Tetragonal TbCo3As from first principles

The starting structure is that of EuPt3P (P4/nmm), with Eu replaced by Tb, Pt replaced by Co, and P replaced by As.

Method
VASP relaxed the atoms and the lattice in PBE, with PBE PAW potentials (Co, As, Tb_3), a 520 eV cutoff, Gaussian smearing of 0.1 eV and 5×5×3 k-points along the computed cell's own vectors. The spins are collinear and spin–orbit coupling is left out, so no moment has an orbital part. An atom's moment is the part within a sphere round it, so the atoms' moments needn't add up to the cell's. In a test, such moments on V to Ni lay typically 0.2 to 0.4 μB from measured ordered moments. In a test, a search of spin orders like the one below ended with antiparallel spins for three in four known antiferromagnets, and with parallel ones for seven in eight ferromagnets.

Computing times, on virtual CPUs of a shared Intel Xeon server
Method | k-points | Work | Runs | Total CPU time
PBE (VASP) | 5×5×3 | 1 cell of 20 atoms, relaxed | 8 | 1.8 h
A total includes any relaxation, mostly from another method's geometry, and further runs for band edges, spin states, other properties or references, whose cells and meshes can differ.

The 4f electrons of Tb are frozen in the core, as in Tb³⁺, so no computed moment includes theirs. By Hund's rules the free ion has 9 μB, from spin and orbit together, and a crystal's field can lower that. The PBE formation energy is against the pure elements, each relaxed by the same method, and has no fitted corrections. In a test on known compounds, such values lay typically 0.05 eV per atom from measured enthalpies, and over 0.18 in one case of ten. It doesn't show whether the crystal is stable against other compounds.

Results
Net spin moment of the 20-atom cell, without the 4f electrons of Tb: PBE gives 0.00 μB
Formation energy: PBE gives −0.352 eV/atom
Volume: PBE gives 15.20 Å³ per atom

In PBE the state given has antiparallel spins that cancel, and no gap or one of under 0.1 eV. Its spins started with sizes of 2.5 μB on Co. The cell was doubled to hold this order. The crystal was first relaxed from a start with parallel spins, and two other patterns of signs were then tried at that geometry. The lower lay 13 meV per atom of Co below the first state, so it was relaxed in its turn and is the one given. The first had parallel spins, with a net moment of 9.66 μB for this cell. An order that wasn't tried may lie lower. The relaxation kept the symmetry of the atoms and their starting spins. Any distortions of under 0.02 Å were then averaged out.

Structure
The crystal is tetragonal (P4/nmm). Its 20-atom cell in POSCAR format:
TbCo3As
1.0
5.5445 0 0
0 5.5445 0
0 0 9.8892
Co As Tb
12 4 4
Direct
0 0.5 0.1142
0.5 0 0.3858
0.25 0.25 0.25
0.25 0.75 0.25
0.75 0.75 0.25
0.75 0.25 0.25
0 0.5 0.6142
0.5 0 0.8858
0.25 0.25 0.75
0.25 0.75 0.75
0.75 0.75 0.75
0.75 0.25 0.75
0 0.5 0.3828
0.5 0 0.1172
0 0.5 0.8828
0.5 0 0.6172
0 0 0
0.5 0.5 0
0 0 0.5
0.5 0.5 0.5

Spin moments in μB, without the 4f electrons of Tb, in the same order of atoms:
PBE: 1.29 1.29 0.91 0.91 0.91 0.91 −1.29 −1.29 −0.91 −0.91 −0.91 −0.91 −0.01 −0.01 0.01 0.01 0.00 0.00 0.00 0.00